Relaxed structures: Pd2As

Films of Pd2As with (10-10) faces were cut to different thicknesses. Each has the bulk's composition, and bare surfaces. The in-plane lattice was held at the bulk's, and all atoms relaxed.

Pd2As (P-62m), relaxed in r2SCAN (VASP):
{"group": "P-62m", "cell": {"a": 6.683, "c": 3.645}, "sites": [["As", "1b", 0, 0, 0.5], ["As", "2c", "1/3", "2/3", 0], ["Pd", "3f", 0, 0.2661, 0], ["Pd", "3g", 0, 0.6073, 0.5]]}

Pd2As (P-62m), relaxed in PBEsol (VASP):
{"group": "P-62m", "cell": {"a": 6.675, "c": 3.557}, "sites": [["As", "1b", 0, 0, 0.5], ["As", "2c", "1/3", "2/3", 0], ["Pd", "3f", 0, 0.2677, 0], ["Pd", "3g", 0, 0.6092, 0.5]]}

The (10-10) surface of Pd2As (P-62m), 5.8 Å film, relaxed in r2SCAN (VASP):
9
Lattice="3.6454 0 0 0 6.683 0 0 0 17.5185" pbc="T T F"
Pd 1.823 4.922 6.711
As 0 6.608 6.769
Pd 0 2.393 7.284
Pd 1.823 0.628 8.759
As 1.823 3.258 8.759
Pd 0 5.026 8.759
Pd 0 2.393 10.235
As 0 6.608 10.749
Pd 1.823 4.922 10.807

The (10-10) surface of Pd2As (P-62m), 5.8 Å film, relaxed in PBEsol (VASP):
9
Lattice="3.5566 0 0 0 6.675 0 0 0 17.5185" pbc="T T F"
Pd 1.778 4.847 6.707
As 0 6.605 6.783
Pd 0 2.403 7.271
Pd 1.778 0.654 8.759
As 1.778 3.269 8.759
Pd 0 5.08 8.759
Pd 0 2.403 10.247
As 0 6.605 10.736
Pd 1.778 4.847 10.812

The (10-10) surface of Pd2As (P-62m), 11.6 Å film, relaxed in r2SCAN (VASP):
18
Lattice="3.6454 0 0 0 6.683 0 0 0 23.2991" pbc="T T F"
Pd 1.823 5.001 6.806
As 0 6.682 6.787
Pd 0 2.504 7.221
Pd 1.823 0.708 8.615
As 1.823 3.289 8.665
Pd 0 5.072 8.92
Pd 0 2.366 10.265
As 0 6.651 10.734
Pd 1.823 4.484 11.106
Pd 1.823 1.142 12.194
As 0 3.31 12.565
Pd 0 5.708 13.034
Pd 0 1.731 14.379
As 1.823 6.63 14.634
Pd 1.823 4.049 14.684
Pd 0 5.845 16.078
Pd 1.823 1.66 16.493
As 0 3.34 16.512

The (10-10) surface of Pd2As (P-62m), 11.6 Å film, relaxed in PBEsol (VASP):
18
Lattice="3.5566 0 0 0 6.675 0 0 0 23.2991" pbc="T T F"
Pd 1.778 4.954 6.804
As 0 6.672 6.796
Pd 0 2.484 7.214
Pd 1.778 0.7 8.651
As 1.778 3.282 8.678
Pd 0 5.08 8.919
Pd 0 2.377 10.275
As 0 6.651 10.729
Pd 1.778 4.514 11.089
Pd 1.778 1.176 12.21
As 0 3.314 12.57
Pd 0 5.714 13.024
Pd 0 1.742 14.38
Pd 1.778 4.038 14.648
As 1.778 6.619 14.621
Pd 0 5.822 16.086
Pd 1.778 1.616 16.496
As 0 3.334 16.503

The (10-10) surface of Pd2As (P-62m), 17.3 Å film, relaxed in r2SCAN (VASP):
27
Lattice="3.6454 0 0 0 6.683 0 0 0 29.0797" pbc="T T F"
As 0 0.028 6.784
Pd 1.823 5.031 6.799
Pd 0 2.537 7.224
Pd 1.823 0.743 8.618
As 1.823 3.328 8.664
Pd 0 5.107 8.915
Pd 0 2.418 10.272
As 0 0.017 10.718
Pd 1.823 4.534 11.098
Pd 1.823 1.215 12.25
As 0 3.269 12.604
Pd 0 5.716 12.996
Pd 0 1.714 14.54
Pd 1.823 3.998 14.54
As 1.823 6.598 14.54
Pd 0 5.716 16.083
As 0 3.269 16.475
Pd 1.823 1.215 16.83
Pd 1.823 4.534 17.982
As 0 0.017 18.362
Pd 0 2.418 18.807
Pd 0 5.107 20.165
As 1.823 3.328 20.415
Pd 1.823 0.743 20.462
Pd 0 2.537 21.856
As 0 0.028 22.295
Pd 1.823 5.031 22.28

The (10-10) surface of Pd2As (P-62m), 17.3 Å film, relaxed in PBEsol (VASP):
27
Lattice="3.5566 0 0 0 6.675 0 0 0 29.0797" pbc="T T F"
As 0 0.009 6.796
Pd 1.778 4.969 6.8
Pd 0 2.497 7.22
Pd 1.778 0.721 8.669
As 1.778 3.308 8.677
Pd 0 5.099 8.918
Pd 0 2.42 10.285
As 0 0.018 10.714
Pd 1.778 4.553 11.091
Pd 1.778 1.243 12.273
As 0 3.286 12.605
Pd 0 5.73 12.991
Pd 0 1.75 14.54
Pd 1.778 4.029 14.54
As 1.778 6.618 14.54
Pd 0 5.73 16.088
As 0 3.286 16.475
Pd 1.778 1.243 16.806
Pd 1.778 4.553 17.989
As 0 0.018 18.365
Pd 0 2.42 18.794
Pd 0 5.099 20.161
Pd 1.778 0.721 20.411
As 1.778 3.308 20.403
Pd 0 2.497 21.86
As 0 0.009 22.284
Pd 1.778 4.969 22.279
